Crystal record: Ga2In8As3PSb6 (Pm)

Ga2In8As3PSb6 was derived from GaAl4As2Sb3 (R3m; itself made from AlSb by substitution) by replacing Al by In, then replacing 25% of the As by P in an ordered pattern.

VASP relaxed the cell in r2SCAN, with PBE PAW potentials (P, Ga_d, As, In_d, Sb), a 450 eV cutoff, Gaussian smearing of 0.02 eV. A copy was also relaxed with PBEsol (VASP) and the machine-learned potential PET-MAD-S 1.6.

Computing times, on virtual CPUs of a shared Intel Xeon server
Method | k-points | One run
r2SCAN (VASP) | 5×3×1 | 6.9 min on 4 CPUs
PBEsol (VASP) | 5×3×1 | 5.2 min on 2 CPUs
HSE06 (VASP) | 3×2×1 | 4.9 min on 16 CPUs
HSE12 (VASP) | 3×2×1 | 5.7 min on 16 CPUs
PET-MAD-S 1.6 | n/a | under 1 s on 1 CPU
One run is the wall time to compute the 20-atom cell from scratch, at fixed geometry with those k-points, plus any analysis of its bands, orbitals and charges, which differs between methods.

The formation energy's elemental references include orthorhombic P.

The crystal is monoclinic (Pm). Its primitive cell in POSCAR format:
Ga2In8As3PSb6
1.0
4.4592 0 0
0 7.656 0.0123
0 -2.5231 18.1492
In Ga P As Sb
8 2 1 3 6
Direct
0 0.0022 0.0051
0.5 0.5031 0.0076
0 0.5902 0.7916
0.5 0.103 0.791
0 0.2033 0.6078
0.5 0.7019 0.6039
0.5 0.8999 0.1965
0 0.3986 0.1977
0.5 0.301 0.4014
0 0.8024 0.4
0 0.2482 0.7487
0.5 0.749 0.7488
0 0.0501 0.1507
0.5 0.5502 0.1528
0 0.6468 0.9479
0.5 0.15 0.9471
0.5 0.3464 0.5474
0 0.8498 0.546
0.5 0.9523 0.3533
0 0.4518 0.3547

Formation energy (eV/atom): r2SCAN gives −0.261, PBEsol gives −0.099, PET-MAD-S 1.6 gives −0.263
Volume per atom (Å³): r2SCAN gives 30.99, PBEsol gives 30.57, PET-MAD-S 1.6 gives 30.78
Bulk modulus (GPa): PET-MAD-S 1.6 gives 49

It has no band gap in r2SCAN. mBJ in the program VASP has no result, as it failed a test of convergence.

At 0 K, PET-MAD-S 1.6 finds no imaginary vibration in a supercell of 40 atoms.